Relaxed structures: InBi

In InBi, one In atom in 16 was replaced by Li, Se or Pt. All runs used one cell of 32 atoms, in which the atoms and the lattice relaxed.

Li substituting for In in InBi (P4/nmm), 1 in 16, relaxed in PBEsol:
{"group": "I-4m2", "cell": {"a": 9.727, "c": 19.569}, "sites": [["Bi", "8i", 0, 0.2458, 0.1485], ["Bi", "8i", 0, 0.2485, 0.8975], ["Bi", "8i", 0, 0.2514, 0.65], ["Bi", "8i", 0, 0.2525, 0.4038], ["In", "2b", 0, 0, 0.5], ["In", "2c", 0, 0.5, 0.25], ["In", "2d", 0, 0.5, 0.75], ["In", "4e", 0, 0, 0.2517], ["In", "4f", 0, 0.5, 0.5045], ["In", "8g", 0.2423, 0.2423, 0], ["In", "8h", 0.2486, 0.2514, 0.25], ["Li", "2a", 0, 0, 0]]}

Li substituting for In in InBi (P4/nmm), 1 in 16, relaxed in r2SCAN (doubtful: it relaxed to a cell whose proportions differ from the given one's by over 8%):
{"group": "I-4m2", "cell": {"a": 9.677, "c": 21.308}, "sites": [["Bi", "8i", 0, 0.2486, 0.1599], ["Bi", "8i", 0, 0.2498, 0.9087], ["Bi", "8i", 0, 0.2512, 0.6602], ["Bi", "8i", 0, 0.2537, 0.4141], ["In", "2b", 0, 0, 0.5], ["In", "2c", 0, 0.5, 0.25], ["In", "2d", 0, 0.5, 0.75], ["In", "4e", 0, 0, 0.2507], ["In", "4f", 0, 0.5, 0.5057], ["In", "8g", 0.2406, 0.2406, 0], ["In", "8h", 0.2493, 0.2507, 0.25], ["Li", "2a", 0, 0, 0]]}

Se substituting for In in InBi (P4/nmm), 1 in 16, relaxed in PBEsol:
{"group": "I-4m2", "cell": {"a": 9.859, "c": 19.18}, "sites": [["Bi", "8i", 0, 0.2392, 0.9069], ["Bi", "8i", 0, 0.2491, 0.3984], ["Bi", "8i", 0, 0.2495, 0.1526], ["Bi", "8i", 0, 0.2576, 0.6482], ["In", "2b", 0, 0, 0.5], ["In", "2c", 0, 0.5, 0.25], ["In", "2d", 0, 0.5, 0.75], ["In", "4e", 0, 0, 0.2535], ["In", "4f", 0, 0.5, 0.0029], ["In", "8g", 0.2426, 0.2426, 0.5], ["In", "8h", 0.247, 0.253, 0.75], ["Se", "2a", 0, 0, 0]]}

Se substituting for In in InBi (P4/nmm), 1 in 16, relaxed in r2SCAN (doubtful: it relaxed to a cell whose proportions differ from the given one's by over 8%):
{"group": "I-4m2", "cell": {"a": 9.8, "c": 21.087}, "sites": [["Bi", "8i", 0, 0.2444, 0.9173], ["Bi", "8i", 0, 0.2465, 0.1642], ["Bi", "8i", 0, 0.2474, 0.4083], ["Bi", "8i", 0, 0.2591, 0.6583], ["In", "2b", 0, 0, 0.5], ["In", "2c", 0, 0.5, 0.25], ["In", "2d", 0, 0.5, 0.75], ["In", "4e", 0, 0, 0.255], ["In", "4f", 0, 0.5, 0.0059], ["In", "8g", 0.2415, 0.2415, 0.5], ["In", "8h", 0.2463, 0.2537, 0.75], ["Se", "2a", 0, 0, 0]]}

Pt substituting for In in InBi (P4/nmm), 1 in 16, relaxed in PBEsol:
32
Lattice="0 9.811 0.107 -9.8883 0 0 4.9441 5.0219 9.595" pbc="T T T"
In -4.95 9.844 0.205
Pt -0.006 8.85 0.595
Bi -7.433 5.029 1.936
Bi -2.467 5.029 1.936
Bi -7.656 9.986 1.973
Bi -2.245 9.986 1.973
Bi -4.95 2.494 2.803
Bi -0.006 2.501 2.841
Bi -4.95 7.57 2.777
Bi -0.006 7.342 2.949
In -4.95 5.04 4.605
In -7.385 2.535 4.749
In -2.515 2.535 4.749
In -7.365 7.591 4.776
In -2.536 7.591 4.776
In -0.006 4.834 4.86
In -4.95 9.893 4.856
In -0.006 9.884 5.005
Bi -2.533 5.07 6.624
Bi 2.52 5.07 6.624
Bi -2.565 9.951 6.858
Bi 2.553 9.951 6.858
Bi -4.95 12.483 7.625
Bi -0.006 7.444 7.653
Bi -0.006 12.456 7.799
Bi -4.95 6.277 8.48
In -4.95 9.798 9.454
In -2.407 7.66 9.565
In 2.395 7.66 9.565
In -0.006 9.958 9.625
In -2.551 12.498 9.628
In 2.539 12.498 9.628

Pt substituting for In in InBi (P4/nmm), 1 in 16, relaxed in r2SCAN (doubtful: it relaxed to a cell whose proportions differ from the given one's by over 8%):
32
Lattice="0 9.7564 0.0895 -9.678 0 0 4.839 4.9659 10.5948" pbc="T T T"
In -7.328 7.461 0.079
In -2.362 7.461 0.079
In -4.845 9.782 0.237
Pt -0.006 8.867 0.624
Bi -7.277 4.998 1.888
Bi -2.413 4.998 1.888
Bi -7.456 10.019 1.969
Bi -2.234 10.019 1.969
Bi -4.845 7.5 3.288
Bi -0.006 7.492 3.299
Bi -4.845 2.509 3.352
Bi -0.006 2.546 3.43
In -4.845 5.001 5.142
In -7.236 7.44 5.226
In -2.454 7.44 5.226
In -0.006 5.013 5.251
In -4.845 9.821 5.324
In -0.006 9.84 5.387
In -7.227 12.229 5.397
In -2.463 12.229 5.397
Bi -2.466 4.974 7.109
Bi 2.454 4.974 7.109
Bi -2.46 9.779 7.259
Bi 2.448 9.779 7.259
Bi -0.006 7.367 8.735
Bi -4.845 12.224 8.714
Bi -0.006 12.354 8.855
Bi -4.845 6.161 9.357
In -4.845 9.692 10.452
In -2.421 7.585 10.563
In 2.409 7.585 10.563
In -0.006 9.865 10.621
